Rb3LiMnO4 (C2/c)

The starting structure is that of K3LiIrO4 (C2/c), with Ir replaced by Mn, and K replaced by Rb.

VASP relaxed the atoms and the lattice in PBE+U, with PBE PAW potentials (Li_sv, O, Mn_pv, Rb_sv), a 520 eV cutoff, Gaussian smearing of 0.05 eV, U = 3.9 eV on Mn d and 3×3×4 k-points along the computed cell's own vectors. r2SCAN was run once at that geometry, with no U, from the same starting spins. The spins are collinear and spin–orbit coupling is left out, so no moment has an orbital part. An atom's moment is the part within a sphere round it, so the atoms' moments needn't add up to the cell's. In a test, such moments on V to Ni lay typically 0.2 to 0.4 μB from measured ordered moments. In a test, a search of spin orders like the one below ended with antiparallel spins for three in four known antiferromagnets, and with parallel ones for seven in eight ferromagnets.

Computing times, on virtual CPUs of a shared Intel Xeon server
Method | k-points | Work | Runs | Total CPU time
PBE+U (VASP) | 3×3×4 | 1 cell of 18 atoms, relaxed | 5 | 86 min
r2SCAN (VASP) | 3×3×4 | 1 cell of 18 atoms, fixed geometry | 1 | 40 min
A total includes any relaxation, mostly from another method's geometry, and further runs for band edges, spin states, other properties or references, whose cells and meshes can differ.

A machine-learned potential finds that the relaxed structure, once disturbed, distorts and gains about 78 meV per atom or more. In a metal, r2SCAN tends to overstate moments. The PBE+U formation energy is against the pure elements, each relaxed by the same method but with no U on Mn. It includes the fitted corrections of Wang et al. (2021) that the Materials Project uses: −0.687 eV for each O and −1.668 eV for each Mn. In a test on known compounds, such values lay typically 0.05 eV per atom from measured enthalpies, and over 0.18 in one case of ten. It doesn't show whether the crystal is stable against other compounds.

The crystal is monoclinic, C2/c (No. 15), with a = 11.091 Å, b = 10.079 Å, c = 6.281 Å, β = 104.9°. These and the sites are of the conventional cell, and the computed one has 18 atoms.

Element | Site | Position | Spin moment in PBE+U (μB) | Spin moment in r2SCAN (μB)
Li | 4e | 0, 0.7350, 1/4 | 0.00 | 0.00
O | 8f | 0.3401, 0.1433, 0.2397 | −0.22 | −0.14
O | 8f | 0.0943, 0.1829, 0.0258 | −0.20 | −0.12
Mn | 4c | 1/4, 1/4, 0 | 3.77 | 3.36
Rb | 8f | 0.1530, 0.0922, 0.4742 | 0.00 | 0.00
Rb | 4e | 0, 0.4087, 1/4 | 0.00 | 0.00

Net spin moment of the 18-atom cell: PBE+U gives 6.00 μB, r2SCAN gives 6.00 μB
Formation energy: PBE+U gives −1.667 eV/atom
Volume: PBE+U gives 18.85 Å³ per atom

In PBE+U the state given has parallel spins, and no gap or one of under 0.1 eV. Its spins started with sizes of 5 μB on Mn. The crystal was first relaxed from a start with parallel spins, and one other pattern of signs was then tried at that geometry. The first state is the one given. The other had antiparallel spins that cancel, and lay 100 meV per atom of Mn above it. An order that wasn't tried may lie lower. The relaxation kept the symmetry of the atoms and their starting spins. Any distortions of under 0.02 Å were then averaged out.